Relaxed structures: C4H10N4Se2

In C4H10N4Se2 at 4 GPa, every Se atom was replaced by S or Te. Each began in the structure of C4H10N4Se2, and the atoms and the lattice relaxed at 4 GPa within its symmetry.

C4H10N4Se2 (P-1), at 4 GPa, relaxed in r2SCAN+D3(BJ)-ATM (our DFT code):
{"group": "P-1", "cell": {"a": 5.647, "b": 6.922, "c": 9.6, "alpha": 79.68, "beta": 88.57, "gamma": 71.94}, "sites": [["C", "2i", 0.2328, 0.4537, 0.868], ["C", "2i", 0.3146, 0.3278, 0.0171], ["C", "2i", 0.3701, 0.7738, 0.1377], ["C", "2i", 0.4631, 0.8072, 0.6088], ["H", "2i", 0.0564, 0.4455, 0.8317], ["H", "2i", 0.0834, 0.8869, 0.5973], ["H", "2i", 0.2065, 0.222, 0.0506], ["H", "2i", 0.2222, 0.6155, 0.8597], ["H", "2i", 0.2423, 0.6858, 0.5113], ["H", "2i", 0.3028, 0.4233, 0.0973], ["H", "2i", 0.3077, 0.8914, 0.9262], ["H", "2i", 0.3205, 0.0913, 0.6602], ["H", "2i", 0.3683, 0.0292, 0.2993], ["H", "2i", 0.4509, 0.4056, 0.6787], ["N", "2i", 0.2473, 0.7982, 0.5655], ["N", "2i", 0.4261, 0.7881, 0.002], ["N", "2i", 0.4333, 0.3498, 0.7821], ["N", "2i", 0.4628, 0.9563, 0.6799], ["Se", "2i", 0.0667, 0.9052, 0.2061], ["Se", "2i", 0.2373, 0.3828, 0.4225]]}

C4H10N4S2 (P-1), at 4 GPa, relaxed in r2SCAN+D3(BJ) (our DFT code):
{"group": "P-1", "cell": {"a": 5.445, "b": 6.792, "c": 9.642, "alpha": 77.78, "beta": 88.67, "gamma": 71.19}, "sites": [["C", "2i", 0.2249, 0.4519, 0.8576], ["C", "2i", 0.322, 0.326, 0.0085], ["C", "2i", 0.36, 0.7801, 0.148], ["C", "2i", 0.4716, 0.7934, 0.6058], ["H", "2i", 0.0382, 0.4451, 0.8267], ["H", "2i", 0.0758, 0.8834, 0.598], ["H", "2i", 0.2142, 0.6185, 0.8421], ["H", "2i", 0.2192, 0.2127, 0.0478], ["H", "2i", 0.2309, 0.6876, 0.5057], ["H", "2i", 0.2751, 0.8893, 0.9343], ["H", "2i", 0.3056, 0.4275, 0.0838], ["H", "2i", 0.3221, 0.0708, 0.6708], ["H", "2i", 0.3514, 0.0518, 0.2957], ["H", "2i", 0.4254, 0.3863, 0.6655], ["N", "2i", 0.2418, 0.7963, 0.5611], ["N", "2i", 0.4061, 0.7852, 0.0111], ["N", "2i", 0.4255, 0.3404, 0.7726], ["N", "2i", 0.4738, 0.9334, 0.6846], ["S", "2i", 0.0734, 0.9085, 0.2098], ["S", "2i", 0.2465, 0.3802, 0.4311]]}

C4H10N4S2 (P-1), at 4 GPa, relaxed in r2SCAN+D3(BJ)-ATM (our DFT code):
{"group": "P-1", "cell": {"a": 5.449, "b": 6.799, "c": 9.69, "alpha": 77.62, "beta": 88.7, "gamma": 71.15}, "sites": [["C", "2i", 0.2249, 0.4515, 0.8563], ["C", "2i", 0.3226, 0.3265, 0.0069], ["C", "2i", 0.3604, 0.7811, 0.1486], ["C", "2i", 0.4718, 0.7925, 0.6056], ["H", "2i", 0.0376, 0.4453, 0.8262], ["H", "2i", 0.0761, 0.8831, 0.5973], ["H", "2i", 0.2149, 0.6179, 0.8398], ["H", "2i", 0.2204, 0.2133, 0.0469], ["H", "2i", 0.2309, 0.6885, 0.505], ["H", "2i", 0.2738, 0.8876, 0.9357], ["H", "2i", 0.3061, 0.4288, 0.0811], ["H", "2i", 0.3216, 0.0669, 0.6734], ["H", "2i", 0.3512, 0.0544, 0.2953], ["H", "2i", 0.4231, 0.3833, 0.6653], ["N", "2i", 0.2419, 0.7964, 0.5606], ["N", "2i", 0.4057, 0.7846, 0.0125], ["N", "2i", 0.4245, 0.3388, 0.7722], ["N", "2i", 0.4742, 0.9305, 0.6852], ["S", "2i", 0.0743, 0.9105, 0.2097], ["S", "2i", 0.2468, 0.3801, 0.432]]}

C4H10N4Te2 (P-1), at 4 GPa, relaxed in HSE06+D3 (VASP):
{"group": "P-1", "cell": {"a": 5.926, "b": 7.137, "c": 9.823, "alpha": 81.1, "beta": 88.5, "gamma": 72.67}, "sites": [["C", "2i", 0.2385, 0.4576, 0.8722], ["C", "2i", 0.2991, 0.3393, 0.0172], ["C", "2i", 0.3893, 0.7671, 0.126], ["C", "2i", 0.4511, 0.8221, 0.6096], ["H", "2i", 0.0738, 0.4496, 0.8309], ["H", "2i", 0.0919, 0.8952, 0.5907], ["H", "2i", 0.1876, 0.2426, 0.046], ["H", "2i", 0.2285, 0.6136, 0.8672], ["H", "2i", 0.2515, 0.6948, 0.5131], ["H", "2i", 0.2861, 0.4324, 0.0969], ["H", "2i", 0.316, 0.1018, 0.6548], ["H", "2i", 0.3578, 0.8799, 0.9203], ["H", "2i", 0.3909, 0.0142, 0.3007], ["H", "2i", 0.4661, 0.4083, 0.6945], ["N", "2i", 0.2513, 0.8077, 0.565], ["N", "2i", 0.4367, 0.3569, 0.7933], ["N", "2i", 0.4492, 0.9718, 0.6756], ["N", "2i", 0.457, 0.78, 0.9963], ["Te", "2i", 0.064, 0.9109, 0.198], ["Te", "2i", 0.2274, 0.3876, 0.4152]]}

C4H10N4Te2 (P-1), at 4 GPa, relaxed in rVV10 (our DFT code):
{"group": "P-1", "cell": {"a": 5.953, "b": 7.112, "c": 9.824, "alpha": 80.94, "beta": 88.32, "gamma": 73.34}, "sites": [["C", "2i", 0.2364, 0.4637, 0.871], ["C", "2i", 0.2916, 0.3483, 0.0186], ["C", "2i", 0.3936, 0.7672, 0.1233], ["C", "2i", 0.4471, 0.8252, 0.6106], ["H", "2i", 0.0709, 0.4567, 0.8295], ["H", "2i", 0.087, 0.895, 0.591], ["H", "2i", 0.1764, 0.2528, 0.0488], ["H", "2i", 0.2329, 0.6203, 0.8635], ["H", "2i", 0.2491, 0.6956, 0.511], ["H", "2i", 0.2813, 0.4444, 0.097], ["H", "2i", 0.3147, 0.1085, 0.6528], ["H", "2i", 0.3732, 0.878, 0.914], ["H", "2i", 0.3957, 0.0081, 0.2987], ["H", "2i", 0.4727, 0.4133, 0.6954], ["N", "2i", 0.2477, 0.8105, 0.5634], ["N", "2i", 0.4342, 0.356, 0.7927], ["N", "2i", 0.4429, 0.9756, 0.6798], ["N", "2i", 0.4649, 0.7761, 0.9927], ["Te", "2i", 0.0639, 0.9097, 0.1958], ["Te", "2i", 0.2282, 0.3851, 0.4135]]}

C4H10N4Te2 (P-1), at 4 GPa, relaxed in r2SCAN+D3(BJ) (our DFT code):
{"group": "P-1", "cell": {"a": 5.917, "b": 7.067, "c": 9.79, "alpha": 80.96, "beta": 88.25, "gamma": 73.3}, "sites": [["C", "2i", 0.2387, 0.4636, 0.8702], ["C", "2i", 0.294, 0.3471, 0.0171], ["C", "2i", 0.3923, 0.7672, 0.125], ["C", "2i", 0.4501, 0.8247, 0.6104], ["H", "2i", 0.0731, 0.4575, 0.829], ["H", "2i", 0.0914, 0.8971, 0.5905], ["H", "2i", 0.1787, 0.2518, 0.0467], ["H", "2i", 0.2362, 0.6197, 0.8632], ["H", "2i", 0.2511, 0.6964, 0.5118], ["H", "2i", 0.2838, 0.4428, 0.0955], ["H", "2i", 0.3168, 0.1055, 0.6555], ["H", "2i", 0.3702, 0.8784, 0.9173], ["H", "2i", 0.3927, 0.0097, 0.299], ["H", "2i", 0.4737, 0.4128, 0.6949], ["N", "2i", 0.2506, 0.8109, 0.5635], ["N", "2i", 0.4356, 0.3559, 0.7919], ["N", "2i", 0.4467, 0.974, 0.6795], ["N", "2i", 0.4632, 0.7769, 0.995], ["Te", "2i", 0.0648, 0.909, 0.1961], ["Te", "2i", 0.2283, 0.3831, 0.4154]]}

C4H10N4Te2 (P-1), at 4 GPa, relaxed in r2SCAN+D3(BJ)-ATM (our DFT code):
{"group": "P-1", "cell": {"a": 5.93, "b": 7.086, "c": 9.803, "alpha": 81.09, "beta": 88.28, "gamma": 73.22}, "sites": [["C", "2i", 0.2394, 0.4628, 0.8708], ["C", "2i", 0.295, 0.3461, 0.0172], ["C", "2i", 0.3917, 0.7669, 0.1251], ["C", "2i", 0.4504, 0.8248, 0.6103], ["H", "2i", 0.0741, 0.4568, 0.8296], ["H", "2i", 0.0923, 0.8971, 0.5902], ["H", "2i", 0.1803, 0.2509, 0.0464], ["H", "2i", 0.2361, 0.6186, 0.8644], ["H", "2i", 0.2519, 0.6955, 0.5127], ["H", "2i", 0.2848, 0.4409, 0.096], ["H", "2i", 0.3161, 0.1053, 0.6554], ["H", "2i", 0.3687, 0.8786, 0.9181], ["H", "2i", 0.3931, 0.0087, 0.3001], ["H", "2i", 0.4737, 0.4131, 0.6955], ["N", "2i", 0.2514, 0.8103, 0.564], ["N", "2i", 0.4363, 0.3563, 0.7922], ["N", "2i", 0.4469, 0.9746, 0.6786], ["N", "2i", 0.4625, 0.7775, 0.9953], ["Te", "2i", 0.065, 0.9089, 0.1965], ["Te", "2i", 0.2283, 0.3833, 0.4151]]}
